Computed properties of Sn2GeSi3As8 (Pm)

This crystal was built from Sn2GeSi3N8 (Pm; itself made from Si3N4 by substitution) by replacing N by As.

The geometry is from PBEsol (VASP, 520 eV cutoff) under symmetry constraints.

Computing times, on virtual CPUs of a shared server
Method | k-points | One run
PBEsol (VASP) | 4×9×4 | 3 min on 8 CPUs
One run is the wall time to compute the 14-atom cell from scratch, at fixed geometry with those k-points, plus any analysis of its bands, orbitals and charges, which differs between methods.

An atom moved by 1.4 Å as the cell relaxed, so its bonds may not be those that it was built with. A machine-learned potential finds that this structure, once disturbed, distorts and gains at least 50 meV per atom. The density of states is a broadened average over interpolated bands, and can be 20% or more from the value at the Fermi level itself.

Property | PBEsol
Formation energy (eV/atom) | 0.133
Volume per atom (Å³) | 24.55
Density of states within 0.4 eV of E_F (states/eV per atom) | 0.28

It has no band gap in PBEsol. The machine-learned potential SevenNet-l3i5 has no result, as it relaxes the crystal to another structure.

In PBEsol it is unstable against its elements.

The crystal is monoclinic (Pm). Its primitive cell in fractional coordinates:
a, b, c = 10.099, 3.757, 9.519 Å; α, β, γ = 90°, 107.89°, 90°
As 0.4222 0 0.6441
As 0.6326 0.5 0.3684
As 0.0438 0 0.6322
As 0.1957 0.5 0.0075
As 0.8176 0.5 0.8099
As 0.3336 0 0.3686
As 0.9532 0.5 0.171
As 0.6025 0 0.0138
Si 0.3836 0.5 0.2284
Si 0.6637 0 0.784
Si 0.7141 0.5 0.1637
Ge 0.8728 0.5 0.5726
Sn 0.3003 0 0.8737
Sn 0.0642 0 0.3621